Relaxed structures: Zn2SnSi2O8

One point defect at a time was put into Zn2SnSi2O8: O vacancy (site 3 of 4); Si vacancy; Sn-on-Zn antisite. The perfect cell has 26 atoms. Its lattice was held, and the atoms relaxed.

A neutral O vacancy (site 3 of 4) in Zn2SnSi2O8 (C2/m), 26-atom cell, relaxed in r2SCAN:
25
Lattice="0 -5.9959 0 6.3246 1.499 -0.0508 0.6659 -1.499 7.8659" pbc="T T T"
Sn 0.076 -2.989 0.02
O 5.169 -2.988 0.805
O 5.159 -0.01 0.801
O 1.091 -6.01 1.639
O 1.112 -3 1.717
O 3.647 -4.499 2.306
Si 4.42 -2.996 2.266
O 3.635 -1.499 2.311
Si 4.423 -0.004 2.266
Zn 1.235 -4.517 2.896
Zn 1.243 -1.497 2.916
O 5.426 -2.988 3.534
O 5.427 -0.012 3.534
O 1.554 -5.995 4.286
Zn 5.632 -4.488 5.006
Zn 5.508 -1.508 5.061
O 3.367 -4.501 5.437
Si 2.433 -3 5.352
O 3.371 -1.479 5.444
Si 2.599 -5.984 5.527
O 5.989 -2.998 6.193
O 5.933 0.005 6.192
O 1.918 -5.992 7.026
O 1.901 -2.995 6.968
Sn 0.711 -1.505 7.856

A neutral O vacancy (site 3 of 4) in Zn2SnSi2O8 (C2/m), 26-atom cell, relaxed in PBEsol:
25
Lattice="0 -6.0116 0 6.3212 1.5029 -0.0563 0.6587 -1.5029 7.8698" pbc="T T T"
Sn 0.089 -2.996 0.025
O 5.157 -2.992 0.79
O 5.147 -0.013 0.786
O 1.091 -6.026 1.647
O 1.125 -3.009 1.735
O 3.639 -4.511 2.301
Si 4.413 -3.003 2.264
O 3.624 -1.502 2.309
Si 4.418 -0.005 2.265
Zn 1.208 -4.533 2.903
Zn 1.219 -1.499 2.923
O 5.425 -2.995 3.542
O 5.427 -0.013 3.543
O 1.538 -6.012 4.276
Zn 5.619 -4.498 5.009
Zn 5.501 -1.513 5.061
Si 2.407 -3.008 5.342
O 3.361 -4.509 5.428
O 3.367 -1.485 5.434
Si 2.592 -6 5.522
O 6.007 -3.004 6.175
O 5.926 0.005 6.18
O 1.931 -6.01 7.041
O 1.913 -3 6.982
Sn 0.706 -1.508 7.86

A neutral Si vacancy in Zn2SnSi2O8 (C2/m), 26-atom cell, spin-polarized, relaxed in r2SCAN:
25
Lattice="0 -5.9959 0 6.3246 1.499 -0.0508 0.6659 -1.499 7.8659" pbc="T T T"
Sn 0.11 -0.019 0.023
O 5.198 -3.004 0.799
O 5.139 0.006 0.786
O 1.127 -5.975 1.747
O 1.109 -3.015 1.747
Si 4.382 -3.004 2.243
Si 4.376 0.005 2.234
O 3.595 -4.494 2.256
O 3.617 -1.503 2.271
Zn 1.231 -4.522 2.991
Zn 1.212 -1.475 2.961
O 5.38 -3.028 3.511
O 5.415 0.029 3.474
O 1.333 -2.995 4.159
O 1.475 -6.005 4.337
Zn 5.461 -4.497 4.982
Zn 5.581 -1.506 4.964
O 3.561 -4.725 5.378
O 3.615 -1.238 5.386
Si 2.597 -5.991 5.535
O 5.949 -3.027 6.14
O 6.038 0.015 6.132
O 1.893 -5.99 7.048
O 1.84 -3.011 7.151
Sn 0.715 -4.481 7.852

A neutral Si vacancy in Zn2SnSi2O8 (C2/m), 26-atom cell, spin-polarized, relaxed in PBEsol:
25
Lattice="0 -6.0116 0 6.3212 1.5029 -0.0563 0.6587 -1.5029 7.8698" pbc="T T T"
Sn 0.113 -0.032 0
O 5.214 -3.003 0.772
O 5.146 -0.013 0.764
O 1.107 -5.992 1.778
O 1.147 -3.036 1.771
O 3.596 -4.504 2.216
Si 4.386 -3.012 2.22
Si 4.372 0.002 2.214
O 3.612 -1.511 2.252
Zn 1.185 -4.536 3.033
Zn 1.187 -1.499 2.983
O 5.376 -3.04 3.508
O 5.399 0.043 3.478
O 1.229 -3.01 4.218
O 1.518 -6.053 4.306
Zn 5.366 -4.471 5.027
Zn 5.557 -1.468 4.957
O 3.485 -4.66 5.341
O 3.626 -1.312 5.364
Si 2.666 -6.034 5.514
O 5.978 -3.003 6.117
O 5.96 0.051 6.143
O 1.922 -6.032 7.036
O 1.913 -3.02 7.234
Sn 0.761 -4.501 7.846

A neutral Sn-on-Zn antisite in Zn2SnSi2O8 (C2/m), 26-atom cell, relaxed in r2SCAN:
26
Lattice="0 -5.9959 0 6.3246 1.499 -0.0508 0.6659 -1.499 7.8659" pbc="T T T"
Sn 6.245 -1.524 0.009
Sn 0.143 0 0.082
O 5.072 -3.056 0.747
O 5.024 0.047 0.654
O 1.313 -6.015 1.61
O 0.985 -2.996 1.686
Si 4.392 -3.021 2.229
Si 4.373 0.064 2.162
O 3.519 -4.467 2.28
O 3.684 -1.484 2.331
Zn 1.309 -4.51 2.85
Zn 1.275 -1.502 2.872
O 5.557 0.26 3.212
O 5.514 -3.145 3.359
O 1.591 -6.001 4.329
O 1.559 -3.038 4.329
Zn 5.781 -4.514 4.87
Sn 5.483 -1.445 4.989
O 3.372 -4.516 5.53
Si 2.538 -5.989 5.625
Si 2.515 -3.067 5.619
O 3.17 -1.544 5.737
O 5.909 -3.068 6.187
O 6.157 0.096 6.213
O 1.909 -5.906 7.126
O 1.822 -3.111 7.093

A neutral Sn-on-Zn antisite in Zn2SnSi2O8 (C2/m), 26-atom cell, relaxed in PBEsol:
26
Lattice="0 -6.0116 0 6.3212 1.5029 -0.0563 0.6587 -1.5029 7.8698" pbc="T T T"
Sn 6.252 -1.526 0.005
Sn 0.133 0.004 0.089
O 5.006 0.042 0.647
O 5.045 -3.057 0.735
O 1.318 -6.035 1.618
O 0.992 -3.002 1.696
Si 4.374 -3.031 2.228
Si 4.352 0.061 2.162
O 3.494 -4.481 2.278
O 3.661 -1.491 2.345
Zn 1.297 -4.525 2.849
Zn 1.259 -1.503 2.878
O 5.531 0.251 3.236
O 5.507 -3.165 3.361
O 1.57 -6.013 4.326
O 1.567 -3.038 4.312
Zn 5.769 -4.525 4.882
Sn 5.514 -1.458 4.965
O 3.38 -4.527 5.521
Si 2.535 -6 5.621
Si 2.529 -3.066 5.61
O 3.208 -1.535 5.703
O 5.896 -3.082 6.192
O 6.124 0.093 6.215
O 1.928 -5.929 7.139
O 1.839 -3.104 7.095

A neutral Sn-on-Zn antisite in Zn2SnSi2O8 (C2/m), 26-atom cell, relaxed in r2SCAN+rVV10:
26
Lattice="0 -5.9993 0 6.224 1.4998 -0.0513 0.6545 -1.4998 7.8523" pbc="T T T"
Sn 6.131 -1.525 0.004
Sn 0.14 -0.001 0.085
O 4.908 0.048 0.635
O 4.959 -3.06 0.732
O 1.311 -6.02 1.606
O 0.95 -2.998 1.694
Si 4.267 0.069 2.146
Si 4.291 -3.021 2.218
O 3.421 -4.463 2.275
O 3.591 -1.485 2.329
Zn 1.28 -4.517 2.852
Zn 1.269 -1.502 2.87
O 5.458 0.281 3.183
O 5.415 -3.153 3.347
O 1.581 -6.009 4.33
O 1.571 -3.039 4.327
Zn 5.655 -4.522 4.861
Sn 5.431 -1.441 4.947
O 3.366 -4.526 5.529
Si 2.525 -5.997 5.627
Si 2.518 -3.072 5.625
O 3.163 -1.546 5.755
O 5.802 -3.063 6.162
O 6.054 0.095 6.201
O 1.895 -5.905 7.126
O 1.814 -3.119 7.093
